Relaxed structures: LiInTe2

Films of LiInTe2 with (110) faces were cut to different thicknesses. Each has the bulk's composition, and bare surfaces. The in-plane lattice was held at the bulk's, and all atoms relaxed.

The (110) surface of LiInTe2 (I-42d), 4.6 Å film, relaxed in PBE (GPAW):
8
Lattice="7.8758 0.0083 0 -2.4849 7.4735 0 0 0 15.3793" pbc="T T F"
Te 0.084 3.054 6.321
Te 3.589 5.858 6.398
Li 2.595 3.44 7.542
In 7.103 0.746 7.702
In 5.861 4.483 7.678
Li 1.353 7.176 7.837
Te 4.832 2.121 8.981
Te -1.159 6.791 9.059

The (110) surface of LiInTe2 (I-42d), 6.9 Å film, relaxed in PBE (GPAW):
12
Lattice="7.8758 0.0083 0 -2.4849 7.4735 0 0 0 17.6861" pbc="T T F"
Te 2.685 6.493 6.294
Te 0.042 2.777 6.448
Li 2.643 3.824 6.837
In 7.499 0.086 7.067
Te 4.086 2.601 8.848
In -1.167 3.682 8.843
Te -0.964 6.515 8.839
Li 1.797 7.23 8.843
In 2.502 4.074 10.619
Li 7.78 0.032 10.849
Te 0.075 2.823 11.238
Te 2.777 6.621 11.392

The (110) surface of LiInTe2 (I-42d), 9.2 Å film, relaxed in PBE (GPAW):
16
Lattice="7.8758 0.0083 0 -2.4849 7.4735 0 0 0 19.9929" pbc="T T F"
Te 2.743 6.542 6.163
Te 0.064 2.796 6.452
Li 2.594 3.95 6.948
In 7.484 0.123 7.146
Li 1.615 7.337 8.559
Te 4.084 2.684 8.849
In -1.15 3.696 8.825
Te -1.051 6.532 8.99
Te 2.887 6.536 11.003
Te 0.146 2.68 11.144
In 2.788 3.7 11.168
Li -2.323 7.333 11.434
In 3.546 0.119 12.847
Li 6.532 3.954 13.044
Te 4.002 2.8 13.541
Te -1.195 6.538 13.83
